Relaxed structures: Ti8CN3

In Ti8CN3, a fraction x of the Ti atoms was replaced by Cr. Every composition used one cell of 12 atoms with 8 of these sites, and the atoms and the lattice relaxed.

Ti8CN3 (C222), relaxed in PBEsol (Quantum ESPRESSO):
{"group": "C222", "cell": {"a": 5.843, "b": 8.794, "c": 5.841}, "sites": [["C", "2c", 0, 0.5, 0.5], ["N", "2a", 0, 0, 0], ["N", "4k", 0.25, 0.25, 0.7504], ["Ti", "4g", 0, 0.2318, 0], ["Ti", "4h", 0, 0.2659, 0.5], ["Ti", "8l", 0.2496, 0.0183, 0.7513]]}

Ti8CN3 (C222), relaxed in PBE (SIESTA):
{"group": "C222", "cell": {"a": 5.912, "b": 8.901, "c": 5.909}, "sites": [["C", "2c", 0, 0.5, 0.5], ["N", "2a", 0, 0, 0], ["N", "4k", 0.25, 0.25, 0.7505], ["Ti", "4g", 0, 0.232, 0], ["Ti", "4h", 0, 0.2662, 0.5], ["Ti", "8l", 0.25, 0.482, 0.7509]]}

Ti7CrCN3 (C2), relaxed in PBE (SIESTA):
{"group": "C2", "cell": {"a": 5.856, "b": 8.794, "c": 5.866, "beta": 92.01}, "sites": [["C", "2b", 0, 0.4984, 0.5], ["Cr", "2a", 0, 0.7803, 0], ["N", "2a", 0, 0.0037, 0], ["N", "4c", 0.2418, 0.7482, 0.244], ["Ti", "2a", 0, 0.2354, 0], ["Ti", "2b", 0, 0.261, 0.5], ["Ti", "2b", 0, 0.7328, 0.5], ["Ti", "4c", 0.2317, 0.5163, 0.233], ["Ti", "4c", 0.2359, 0.9797, 0.2579]]}

Ti2Cr6CN3 (C2), relaxed in PBE (SIESTA):
{"group": "C2", "cell": {"a": 5.628, "b": 7.952, "c": 5.632, "beta": 92.09}, "sites": [["C", "2b", 0, 0.4964, 0.5], ["Cr", "2a", 0, 0.759, 0], ["Cr", "2b", 0, 0.2546, 0.5], ["Cr", "4c", 0.2489, 0.4896, 0.7512], ["Cr", "4c", 0.2492, 0.5072, 0.2484], ["N", "2a", 0, 0.9995, 0], ["N", "4c", 0.25, 0.2458, 0.7503], ["Ti", "2a", 0, 0.2521, 0], ["Ti", "2b", 0, 0.7531, 0.5]]}

Cr8CN3 (C222), relaxed in PBE (SIESTA):
{"group": "C222", "cell": {"a": 5.557, "b": 7.54, "c": 5.563}, "sites": [["C", "2c", 0, 0.5, 0.5], ["Cr", "4g", 0, 0.2593, 0], ["Cr", "4h", 0, 0.2495, 0.5], ["Cr", "8l", 0.2442, 0.4963, 0.2427], ["N", "2a", 0, 0, 0], ["N", "4k", 0.25, 0.25, 0.7496]]}
